Relaxed structures: SnGe

In SnGe, every Sn atom was replaced by Si or Ta. Each began in the structure of SnGe, and the atoms and the lattice relaxed within its symmetry.

SiGe (Imm2), relaxed in PBEsol (VASP):
{"group": "Imm2", "cell": {"a": 3.924, "b": 3.924, "c": 27.632}, "sites": [["Ge", "2a", 0, 0, 0.0515], ["Ge", "2a", 0, 0, 0.4518], ["Ge", "2a", 0, 0, 0.8475], ["Ge", "2b", 0, 0.5, 0.1996], ["Ge", "2b", 0, 0.5, 0.3996], ["Si", "2a", 0, 0, 0.2497], ["Si", "2a", 0, 0, 0.6495], ["Si", "2b", 0, 0.5, 0.0015], ["Si", "2b", 0, 0.5, 0.6016], ["Si", "2b", 0, 0.5, 0.7976]]}
